Relaxed structures: SrCaTi2O6

In SrCaTi2O6, one Sr atom in 4 was replaced by Ba or Pb. All runs used one cell of 40 atoms, in which the atoms and the lattice relaxed.

Ba substituting for Sr in SrCaTi2O6 (I-42m), 1 in 4, relaxed in r2SCAN (VASP):
{"group": "I-4m2", "cell": {"a": 7.729, "c": 15.715}, "sites": [["Ba", "2a", 0, 0, 0], ["Ca", "4e", 0, 0, 0.2497], ["Ca", "4f", 0, 0.5, 0.5009], ["O", "8g", 0.2454, 0.2454, 0.5], ["O", "8h", 0.2473, 0.2527, 0.25], ["O", "8i", 0, 0.2057, 0.3692], ["O", "8i", 0, 0.2139, 0.8674], ["O", "8i", 0, 0.2913, 0.6216], ["O", "8i", 0, 0.2929, 0.1196], ["Sr", "2b", 0, 0, 0.5], ["Sr", "2c", 0, 0.5, 0.25], ["Sr", "2d", 0, 0.5, 0.75], ["Ti", "16j", 0.2484, 0.2487, 0.3743]]}

Pb substituting for Sr in SrCaTi2O6 (I-42m), 1 in 4, relaxed in r2SCAN (VASP):
{"group": "I-4m2", "cell": {"a": 7.705, "c": 15.7}, "sites": [["Ca", "4e", 0, 0, 0.25], ["Ca", "4f", 0, 0.5, 0.5006], ["O", "8g", 0.2473, 0.2473, 0.5], ["O", "8h", 0.2494, 0.2506, 0.25], ["O", "8i", 0, 0.2048, 0.3698], ["O", "8i", 0, 0.2075, 0.8694], ["O", "8i", 0, 0.294, 0.6209], ["O", "8i", 0, 0.296, 0.1205], ["Pb", "2a", 0, 0, 0], ["Sr", "2b", 0, 0, 0.5], ["Sr", "2c", 0, 0.5, 0.25], ["Sr", "2d", 0, 0.5, 0.75], ["Ti", "16j", 0.2492, 0.2499, 0.3748]]}

Pb substituting for Sr in SrCaTi2O6 (I-42m), 1 in 4, relaxed in PBE (Quantum ESPRESSO):
{"group": "I-4m2", "cell": {"a": 7.753, "c": 15.79}, "sites": [["Ca", "4e", 0, 0, 0.25], ["Ca", "4f", 0, 0.5, 0.5006], ["O", "8g", 0.247, 0.247, 0.5], ["O", "8h", 0.2492, 0.2508, 0.25], ["O", "8i", 0, 0.203, 0.3696], ["O", "8i", 0, 0.2061, 0.869], ["O", "8i", 0, 0.2956, 0.6209], ["O", "8i", 0, 0.2978, 0.1203], ["Pb", "2a", 0, 0, 0], ["Sr", "2b", 0, 0, 0.5], ["Sr", "2c", 0, 0.5, 0.25], ["Sr", "2d", 0, 0.5, 0.75], ["Ti", "16j", 0.2491, 0.2499, 0.3748]]}
